Computed properties of BiSbSeTe2 (Cm)

The starting structure is that of Sb2Te3 (R-3m), with 1/3 of the Te replaced by Se and 1/2 of the Sb replaced by Bi in one ordered arrangement.

How was it computed?
We optimised the atoms and lattice with plane-wave PBE+D3(BJ) in VASP, keeping the symmetry. We then ran the hybrid r2SCAN0 (VASP) on the result. For comparison we relaxed it with the machine-learned potential PET-MAD-S 1.6+D3(BJ).

Computing times, on virtual CPUs of a shared server
Method | k-points | One run
PBE+D3(BJ) (VASP) | 6×3×6 | 3.9 min on 1 CPU
MS2 (VASP) | 6×3×6 | 6.3 min on 2 CPUs
r2SCAN0 (VASP) | 3×2×3 | 12 min on 1 CPU
PET-MAD-S 1.6+D3(BJ) | n/a | under 1 s on 1 CPU
One run is the wall time to compute the 10-atom cell from scratch, at fixed geometry with those k-points, plus any analysis of its bands, orbitals and charges, which differs between methods.

Spin-orbit coupling is left out of the properties listed below, though the crystal holds Bi and Te.

What does the calculation predict?
Property | PBE+D3(BJ) | r2SCAN0 | PET-MAD-S 1.6+D3(BJ)
Band gap (eV) | 0.20 | 1.17 | n/a
Formation energy (eV/atom) | −0.212 | n/a | −0.252
Volume per atom (Å³) | 30.79 | n/a | 31.84
Bulk modulus (GPa) | n/a | n/a | 30

The PBE+D3(BJ) gap is so narrow that the bands may be crossed or inverted.

What is known of its stability?
At 0 K, PET-MAD-S 1.6+D3(BJ) finds no imaginary vibration in a supercell of 80 atoms.

Where are the atoms?
data_BiSbSeTe2
_symmetry_space_group_name_H-M 'Cm'
_symmetry_Int_Tables_number 8
_cell_length_a 19.918
_cell_length_b 4.249
_cell_length_c 7.345
_cell_angle_alpha 90
_cell_angle_beta 97.84
_cell_angle_gamma 90
loop_
_atom_site_label
_atom_site_fract_x
_atom_site_fract_y
_atom_site_fract_z
Se1 0.8184 0 0.6033
Se2 0.6773 0 0.8963
Sb1 0.1013 0 0.7099
Sb2 0.606 0 0.1994
Te1 0.0013 0 0.004
Te2 0.3056 0 0.0911
Te3 0.1905 0 0.4068
Te4 0.5056 0 0.4986
Bi1 0.3992 0 0.7911
Bi2 0.8947 0 0.2996